Relaxed structures: Si3Ge2Sn

Biaxial strain was applied to Si3Ge2Sn in the (001) plane. Positive strain is tensile. Indices refer to the conventional cell of the ordered crystal (Imm2). On the tetragonal axes of the simpler crystal in which Si and Ge aren't told apart, (001) is of the type {001}. The atoms and the rest of the lattice relaxed, so that the only stress is the imposed one.

Si3Ge2Sn (Imm2), -1% biaxial strain in the (001) plane, relaxed in PBE (VASP):
{"group": "Imm2", "cell": {"a": 4.02, "b": 4.026, "c": 17.426}, "sites": [["Ge", "2a", 0, 0, 0.8257], ["Ge", "2b", 0, 0.5, 0.9082], ["Si", "2a", 0, 0, 0.1707], ["Si", "2b", 0, 0.5, 0.2464], ["Si", "2b", 0, 0.5, 0.5955], ["Sn", "2a", 0, 0, 0.5035]]}

Si3Ge2Sn (Imm2), -0.5% biaxial strain in the (001) plane, relaxed in PBE (VASP):
{"group": "Imm2", "cell": {"a": 4.041, "b": 4.047, "c": 17.361}, "sites": [["Ge", "2a", 0, 0, 0.8257], ["Ge", "2b", 0, 0.5, 0.9083], ["Si", "2a", 0, 0, 0.1707], ["Si", "2b", 0, 0.5, 0.2464], ["Si", "2b", 0, 0.5, 0.5955], ["Sn", "2a", 0, 0, 0.5036]]}

Si3Ge2Sn (Imm2), +0.5% biaxial strain in the (001) plane, relaxed in PBE (VASP):
{"group": "Imm2", "cell": {"a": 4.081, "b": 4.087, "c": 17.229}, "sites": [["Ge", "2a", 0, 0, 0.9083], ["Ge", "2b", 0, 0.5, 0.8256], ["Si", "2a", 0, 0, 0.2463], ["Si", "2a", 0, 0, 0.5955], ["Si", "2b", 0, 0.5, 0.1707], ["Sn", "2b", 0, 0.5, 0.5036]]}

Si3Ge2Sn (Imm2), +1% biaxial strain in the (001) plane, relaxed in PBE (VASP):
{"group": "Imm2", "cell": {"a": 4.102, "b": 4.108, "c": 17.163}, "sites": [["Ge", "2a", 0, 0, 0.8256], ["Ge", "2b", 0, 0.5, 0.9083], ["Si", "2a", 0, 0, 0.1707], ["Si", "2b", 0, 0.5, 0.2463], ["Si", "2b", 0, 0.5, 0.5955], ["Sn", "2a", 0, 0, 0.5036]]}

Si3Ge2Sn (Imm2), +1% biaxial strain in the (001) plane, other dimensions held, relaxed in PBE (VASP):
{"group": "Imm2", "cell": {"a": 4.102, "b": 4.108, "c": 17.295}, "sites": [["Ge", "2a", 0, 0, 0.8256], ["Ge", "2b", 0, 0.5, 0.9084], ["Si", "2a", 0, 0, 0.1707], ["Si", "2b", 0, 0.5, 0.2463], ["Si", "2b", 0, 0.5, 0.5954], ["Sn", "2a", 0, 0, 0.5036]]}
